Relaxed structures: Sc3InAl2N6

Biaxial strain was applied to Sc3InAl2N6 in the (001) plane. Positive strain is tensile. Indices refer to the conventional cell of the ordered crystal (Cm). The atoms and the rest of the lattice relaxed, so that the only stress is the imposed one.

Sc3InAl2N6 (Cm), relaxed in PBEsol:
{"group": "Cm", "cell": {"a": 15.953, "b": 3.1, "c": 5.389, "beta": 109.6}, "sites": [["Al", "2a", 0.1668, 0.5, 0.996], ["Al", "2a", 0.3313, 0, 0.0005], ["In", "2a", 0.332, 0.5, 0.4965], ["N", "2a", 0.0861, 0, 0.7563], ["N", "2a", 0.0873, 0.5, 0.2532], ["N", "2a", 0.2438, 0, 0.2097], ["N", "2a", 0.2524, 0.5, 0.777], ["N", "2a", 0.4132, 0.5, 0.2349], ["N", "2a", 0.4164, 0, 0.7677], ["Sc", "2a", 0.0003, 0.5, 0.5008], ["Sc", "2a", 0.0003, 0, 0.0024], ["Sc", "2a", 0.1701, 0, 0.5052]]}

Sc3InAl2N6 (Cm), -1.5% biaxial strain in the (001) plane, relaxed in PBEsol:
{"group": "Cm", "cell": {"a": 15.714, "b": 3.054, "c": 5.411, "beta": 109.23}, "sites": [["Al", "2a", 0.1667, 0.5, 0.9953], ["Al", "2a", 0.3314, 0, 0], ["In", "2a", 0.3318, 0.5, 0.4957], ["N", "2a", 0.0863, 0, 0.7571], ["N", "2a", 0.0874, 0.5, 0.2539], ["N", "2a", 0.2436, 0, 0.2082], ["N", "2a", 0.2526, 0.5, 0.7772], ["N", "2a", 0.413, 0.5, 0.2346], ["N", "2a", 0.4163, 0, 0.768], ["Sc", "2a", 0.0006, 0, 0.0033], ["Sc", "2a", 0.1703, 0, 0.5053], ["Sc", "2a", 0.5, 0, 0.5014]]}

Sc3InAl2N6 (Cm), -0.75% biaxial strain in the (001) plane, relaxed in PBEsol:
{"group": "Cm", "cell": {"a": 15.833, "b": 3.077, "c": 5.4, "beta": 109.41}, "sites": [["Al", "2a", 0.1668, 0.5, 0.9957], ["Al", "2a", 0.3313, 0, 0.0003], ["In", "2a", 0.3319, 0.5, 0.4961], ["N", "2a", 0.0862, 0, 0.7567], ["N", "2a", 0.0873, 0.5, 0.2535], ["N", "2a", 0.2437, 0, 0.209], ["N", "2a", 0.2525, 0.5, 0.7771], ["N", "2a", 0.4131, 0.5, 0.2347], ["N", "2a", 0.4163, 0, 0.7678], ["Sc", "2a", 0.0001, 0.5, 0.5011], ["Sc", "2a", 0.0005, 0, 0.0028], ["Sc", "2a", 0.1702, 0, 0.5052]]}

Sc3InAl2N6 (Cm), +0.75% biaxial strain in the (001) plane, relaxed in PBEsol:
{"group": "Cm", "cell": {"a": 16.03, "b": 3.124, "c": 5.378, "beta": 109.36}, "sites": [["Al", "2a", 0.1668, 0.5, 0.3373], ["Al", "2a", 0.3312, 0, 0.6617], ["In", "2a", 0.3321, 0.5, 0.1674], ["N", "2a", 0.086, 0, 0.4162], ["N", "2a", 0.0873, 0.5, 0.9218], ["N", "2a", 0.2439, 0, 0.2774], ["N", "2a", 0.2523, 0.5, 0.7277], ["N", "2a", 0.4132, 0.5, 0.5914], ["N", "2a", 0.4164, 0, 0.0654], ["Sc", "2a", 0.0002, 0, 0.9985], ["Sc", "2a", 0.0004, 0.5, 0.5003], ["Sc", "2a", 0.17, 0, 0.8348]]}

Sc3InAl2N6 (Cm), +1.5% biaxial strain in the (001) plane, relaxed in PBEsol:
{"group": "Cm", "cell": {"a": 16.082, "b": 3.147, "c": 5.368, "beta": 108.87}, "sites": [["Al", "2a", 0.1669, 0.5, 0.3369], ["Al", "2a", 0.3312, 0, 0.6613], ["In", "2a", 0.3322, 0.5, 0.1672], ["N", "2a", 0.0859, 0, 0.4165], ["N", "2a", 0.0873, 0.5, 0.9221], ["N", "2a", 0.244, 0, 0.2769], ["N", "2a", 0.2522, 0.5, 0.7277], ["N", "2a", 0.4133, 0.5, 0.5914], ["N", "2a", 0.4165, 0, 0.0657], ["Sc", "2a", 0, 0, 0.9987], ["Sc", "2a", 0.0006, 0.5, 0.501], ["Sc", "2a", 0.1699, 0, 0.8346]]}

Sc3InAl2N6 (Cm), +1.5% biaxial strain in the (001) plane, other dimensions held, relaxed in PBEsol:
{"group": "Cm", "cell": {"a": 16.121, "b": 3.147, "c": 5.398, "beta": 109.16}, "sites": [["Al", "2a", 0.167, 0.5, 0.3374], ["Al", "2a", 0.3311, 0, 0.6613], ["In", "2a", 0.3323, 0.5, 0.1674], ["N", "2a", 0.0859, 0, 0.4164], ["N", "2a", 0.0872, 0.5, 0.9215], ["N", "2a", 0.244, 0, 0.2774], ["N", "2a", 0.2523, 0.5, 0.728], ["N", "2a", 0.4133, 0.5, 0.5913], ["N", "2a", 0.4165, 0, 0.0656], ["Sc", "2a", 0, 0, 0.9984], ["Sc", "2a", 0.0005, 0.5, 0.5006], ["Sc", "2a", 0.1698, 0, 0.8346]]}
